Relaxed structures: InGaAl2N4

Films of InGaAl2N4 with (11-20) faces were cut to different thicknesses. Each has the bulk's composition, and bare surfaces. Indices refer to the conventional cell of the ordered crystal (P3m1). The in-plane lattice was held at the bulk's, and all atoms relaxed.

InGaAl2N4 (P3m1), relaxed in PBEsol (VASP):
{"group": "P3m1", "cell": {"a": 3.226, "c": 10.547}, "sites": [["Al", "1a", 0, 0, 0.2368], ["Al", "1c", "2/3", "1/3", 0.0039], ["Ga", "1a", 0, 0, 0.7653], ["In", "1c", "2/3", "1/3", 0.5], ["N", "1a", 0, 0, 0.4142], ["N", "1a", 0, 0, 0.9507], ["N", "1c", "2/3", "1/3", 0.183], ["N", "1c", "2/3", "1/3", 0.7061]]}

The (11-20) surface of InGaAl2N4 (P3m1), 4.8 Å film, relaxed in PBEsol (VASP):
24
Lattice="10.5471 0 0 0 5.5882 0 0 0 16.2264" pbc="T T F"
N 6.194 4.545 6.282
In 5.22 0.773 6.433
N 3.151 0.966 6.468
N 8.656 0.924 6.596
N 0.577 4.678 6.587
Al 10.431 0.767 6.745
Ga 2.402 4.865 6.716
Al 7.929 4.853 6.711
N 6.132 1.769 8.113
N 0.595 1.893 8.113
Ga 2.587 1.886 8.113
Al 8.024 1.877 8.113
N 3.2 3.732 8.113
In 5.378 3.72 8.113
N 8.597 3.725 8.113
Al 10.526 3.712 8.113
Al 10.431 0.767 9.481
Ga 2.402 4.865 9.51
Al 7.929 4.853 9.516
N 8.656 0.924 9.63
N 0.577 4.678 9.639
In 5.22 0.773 9.794
N 3.151 0.966 9.759
N 6.194 4.545 9.944

The (11-20) surface of InGaAl2N4 (P3m1), 6.5 Å film, relaxed in PBEsol (VASP):
32
Lattice="10.5471 0 0 0 5.5882 0 0 0 17.8396" pbc="T T F"
N 6.204 4.557 6.222
In 5.232 0.781 6.41
N 3.164 0.948 6.487
N 8.655 0.9 6.646
N 0.584 4.696 6.636
Al 10.419 0.757 6.831
Al 7.911 4.847 6.771
Ga 2.398 4.869 6.795
Ga 2.553 1.891 8.044
In 5.327 3.723 7.976
N 6.131 1.791 8.051
N 0.573 1.89 8.136
Al 8.01 1.888 8.069
N 3.173 3.729 8.118
N 8.593 3.727 8.119
Al 10.512 3.709 8.082
N 3.173 0.935 9.722
N 8.593 0.933 9.721
N 0.573 4.684 9.704
Al 10.512 0.915 9.757
N 6.131 4.585 9.789
Ga 2.553 4.685 9.796
Al 8.01 4.682 9.77
In 5.327 0.929 9.864
Ga 2.398 2.075 11.045
Al 10.419 3.552 11.009
Al 7.911 2.053 11.069
N 0.584 1.902 11.203
N 8.655 3.694 11.194
In 5.232 3.575 11.429
N 3.164 3.743 11.353
N 6.204 1.763 11.617

The (11-20) surface of InGaAl2N4 (P3m1), 8.1 Å film, relaxed in PBEsol (VASP):
40
Lattice="10.5471 0 0 0 5.5882 0 0 0 19.4528" pbc="T T F"
N 6.22 4.557 6.182
In 5.231 0.776 6.35
N 3.164 0.946 6.496
N 8.66 0.902 6.66
N 0.578 4.692 6.661
Al 10.42 0.759 6.845
Al 7.917 4.848 6.768
Ga 2.391 4.869 6.788
In 5.335 3.733 7.94
N 6.131 1.801 7.981
Ga 2.549 1.879 8.079
Al 8.011 1.88 8.1
N 3.174 3.719 8.116
N 8.591 3.722 8.136
Al 10.506 3.714 8.126
N 0.573 1.897 8.157
N 3.116 0.941 9.726
In 5.282 0.94 9.726
Al 10.512 0.935 9.726
N 8.59 0.96 9.726
N 6.137 4.601 9.726
N 0.525 4.657 9.726
Ga 2.512 4.663 9.726
Al 8.019 4.68 9.726
N 0.573 1.897 11.296
N 3.174 3.719 11.337
N 8.591 3.722 11.317
Al 10.506 3.714 11.326
Ga 2.549 1.879 11.374
Al 8.011 1.88 11.353
N 6.131 1.801 11.472
In 5.335 3.733 11.513
Al 10.42 0.759 12.608
Al 7.917 4.848 12.685
Ga 2.391 4.869 12.665
N 8.66 0.902 12.793
N 0.578 4.692 12.792
N 3.164 0.946 12.957
In 5.231 0.776 13.103
N 6.22 4.557 13.271
